Orthorhombic MgHg4Se3STe from first principles

This crystal was derived from MgCd4S4Te (I-4m2; itself made from CdS by substitution) by replacing Cd by Hg, then replacing 75% of the S by Se in an ordered pattern.

r2SCAN: meta-GGA DFT (VASP), gave the structure
HSE06: hybrid DFT (VASP), at the r2SCAN geometry
PBEsol: plane-wave DFT (VASP), relaxed for itself

Computing times, on virtual CPUs of a shared Intel Xeon server
Method | k-points | One run
r2SCAN (VASP) | 4×4×4 | not given
r2SCAN (GPAW) | 4×4×4 | 20 min on 8 CPUs
PBEsol (VASP) | 4×4×4 | not given
MS1 (VASP) | 4×4×4 | not given
PBE0 (VASP) | 2×2×2 | not given
HSE06 (VASP) | 2×2×2 | not given
One run is the wall time to compute the 20-atom cell from scratch, at fixed geometry with those k-points, plus any analysis of its bands, orbitals and charges, which differs between methods.

Spin-orbit coupling is left out of the properties listed below, though the crystal holds Hg and Te. The formation energy's elemental references include the S8 molecule.

{"space_group": "C2221 (No. 20)", "abc_angstrom": [6.199, 30.411, 6.2], "angles": [90, 90, 90], "sites": [["Mg", "4a", 0.7313, 0, 0], ["Se", "4b", 0, 0.639, 0.25], ["Se", "4b", 0, 0.1431, 0.75], ["S", "4b", 0, 0.458, 0.25], ["Se", "4b", 0, 0.0412, 0.25], ["Hg", "8c", 0.2539, 0.4099, 0.4871], ["Hg", "8c", 0.2538, 0.1922, 0.4871], ["Te", "4b", 0, 0.2512, 0.25]]}

At 0 K, the machine-learned potential SevenNet-0+D3(BJ) finds a vibration that is very soft or unstable. Its r2SCAN energy of mixing from MgHg4S4Te and MgHg4Se4Te in the I-4m2 structure is −10 meV/atom.

Property | r2SCAN | HSE06 | PBEsol
Band gap (eV) | 0.00 | 0.25 | 0.00
Formation energy (eV/atom) | −0.473 | n/a | −0.393
Volume per atom (Å³) | 29.22 | n/a | 28.64

It has no band gap in r2SCAN. PBE0 typically makes a semiconductor's gap 0.5 eV too wide. The hybrid PBE0 in the program VASP disagrees on the band gap, giving 0.76 eV.